Crystal record: In3GaAl2P2As4 (Pm)

This crystal was modelled from Ga2AlPAs2 (Pm; itself made from GaAs by substitution) by replacing 75% of the Ga by In in an ordered pattern.

VASP relaxed the cell in PBEsol, with PBE PAW potentials (Al, P, Ga_d, As, In_d), a 450 eV cutoff, Gaussian smearing of 0.02 eV. That geometry also served for the hybrid HSE06@PBE (GPAW). A copy was also relaxed with the machine-learned potential PET-MAD-S 1.6.

Computing times, on virtual CPUs of a shared server
Method | k-points | One run
PBEsol (VASP) | 4×7×3 | not given
HSE06@PBE (GPAW) | 2×4×2 | 3.4 min on 2 CPUs
PET-MAD-S 1.6 | n/a | under 1 s on 1 CPU
One run is the wall time to compute the 12-atom cell from scratch, at fixed geometry with those k-points, plus any analysis of its bands, orbitals and charges, which differs between methods.

The formation energy's elemental references include orthorhombic P.

The crystal is monoclinic (Pm). Its primitive cell in extended XYZ format, in Å:
12
Lattice="7.1151 0 -0.0067 0 -4.1063 0 0.0095 0 -10.0625" pbc="T T T"
Al 4.681 0 -3.327
Al 1.268 -2.053 -3.331
P 2.379 0 -4.065
P 1.303 -2.053 -0.961
In 0.05 0 -0.127
In 2.392 0 -6.619
In 5.908 -2.053 -6.654
Ga 3.505 -2.053 -0.075
As 0.016 0 -7.586
As 4.638 0 -0.874
As 3.539 -2.053 -7.68
As 5.94 -2.053 -4.017

Property | PBEsol | HSE06@PBE | PET-MAD-S 1.6
Band gap (eV) | 0.39 | 1.15 | n/a
Formation energy (eV/atom) | −0.291 | n/a | −0.457
Volume per atom (Å³) | 24.50 | n/a | 24.69
Bulk modulus (GPa) | n/a | n/a | 64

In PBEsol the gap is direct; the valence edge is mainly As p. The tight-binding model GFN1-xTB has no result, as it failed a test of convergence.

At 0 K, PET-MAD-S 1.6 finds no imaginary vibration in a supercell of 24 atoms. Its PBEsol energy of mixing from Ga2AlPAs2 and In2AlPAs2 in the Pm structure is +6 meV/atom.